Relaxed structures: ZrGe

In ZrGe, every Zr atom was replaced by Hf or Pt. Each began in the structure of ZrGe, and the atoms and the lattice relaxed within its symmetry.

ZrGe (P63/mmc), relaxed in optB88-vdW (VASP):
{"group": "P6_3/mmc", "cell": {"a": 3.821, "c": 6.805}, "sites": [["Ge", "2c", "1/3", "2/3", 0.25], ["Zr", "2a", 0, 0, 0]]}

ZrGe (P63/mmc), relaxed in TPSS (VASP):
{"group": "P6_3/mmc", "cell": {"a": 3.778, "c": 6.827}, "sites": [["Ge", "2c", "1/3", "2/3", 0.25], ["Zr", "2a", 0, 0, 0]]}

ZrGe (P63/mmc), relaxed in TM (VASP):
{"group": "P6_3/mmc", "cell": {"a": 3.768, "c": 6.839}, "sites": [["Ge", "2c", "1/3", "2/3", 0.25], ["Zr", "2a", 0, 0, 0]]}

HfGe (P63/mmc), relaxed in r2SCAN (VASP) (doubtful: two programs disagree under PBEsol):
{"group": "P6_3/mmc", "cell": {"a": 3.803, "c": 6.596}, "sites": [["Ge", "2c", "1/3", "2/3", 0.25], ["Hf", "2a", 0, 0, 0]]}

HfGe (P63/mmc), relaxed in PBEsol (GPAW) (doubtful: two programs disagree under PBEsol):
{"group": "P6_3/mmc", "cell": {"a": 3.766, "c": 6.625}, "sites": [["Ge", "2c", "1/3", "2/3", 0.25], ["Hf", "2a", 0, 0, 0]]}

HfGe (P63/mmc), relaxed in optB88-vdW (VASP):
{"group": "P6_3/mmc", "cell": {"a": 3.813, "c": 6.629}, "sites": [["Ge", "2c", "1/3", "2/3", 0.25], ["Hf", "2a", 0, 0, 0]]}

HfGe (P63/mmc), relaxed in TPSS (VASP):
{"group": "P6_3/mmc", "cell": {"a": 3.768, "c": 6.639}, "sites": [["Ge", "2c", "1/3", "2/3", 0.25], ["Hf", "2a", 0, 0, 0]]}

HfGe (P63/mmc), relaxed in TM (VASP):
{"group": "P6_3/mmc", "cell": {"a": 3.748, "c": 6.625}, "sites": [["Ge", "2c", "1/3", "2/3", 0.25], ["Hf", "2a", 0, 0, 0]]}

PtGe (P63/mmc), relaxed in optB88-vdW (VASP):
{"group": "P6_3/mmc", "cell": {"a": 3.874, "c": 5.461}, "sites": [["Ge", "2c", "1/3", "2/3", 0.25], ["Pt", "2a", 0, 0, 0]]}

PtGe (P63/mmc), relaxed in TPSS (VASP):
{"group": "P6_3/mmc", "cell": {"a": 3.828, "c": 5.41}, "sites": [["Ge", "2c", "1/3", "2/3", 0.25], ["Pt", "2a", 0, 0, 0]]}

PtGe (P63/mmc), held on the lattice of ZrGe, relaxed in r2SCAN (VASP):
{"group": "P6_3/mmc", "cell": {"a": 3.823, "c": 6.781}, "sites": [["Ge", "2c", "1/3", "2/3", 0.25], ["Pt", "2a", 0, 0, 0]]}

PtGe (P63/mmc), held on the lattice of ZrGe, relaxed in PBEsol (GPAW):
{"group": "P6_3/mmc", "cell": {"a": 3.758, "c": 6.793}, "sites": [["Ge", "2c", "1/3", "2/3", 0.25], ["Pt", "2a", 0, 0, 0]]}

PtGe (P63/mmc), held on the lattice of ZrGe, relaxed in optB88-vdW (VASP):
{"group": "P6_3/mmc", "cell": {"a": 3.821, "c": 6.805}, "sites": [["Ge", "2c", "1/3", "2/3", 0.25], ["Pt", "2a", 0, 0, 0]]}

PtGe (P63/mmc), held on the lattice of ZrGe, relaxed in TPSS (VASP):
{"group": "P6_3/mmc", "cell": {"a": 3.777, "c": 6.827}, "sites": [["Ge", "2c", "1/3", "2/3", 0.25], ["Pt", "2a", 0, 0, 0]]}

PtGe (P63/mmc), held on the lattice of ZrGe, relaxed in TM (VASP):
{"group": "P6_3/mmc", "cell": {"a": 3.768, "c": 6.839}, "sites": [["Ge", "2c", "1/3", "2/3", 0.25], ["Pt", "2a", 0, 0, 0]]}
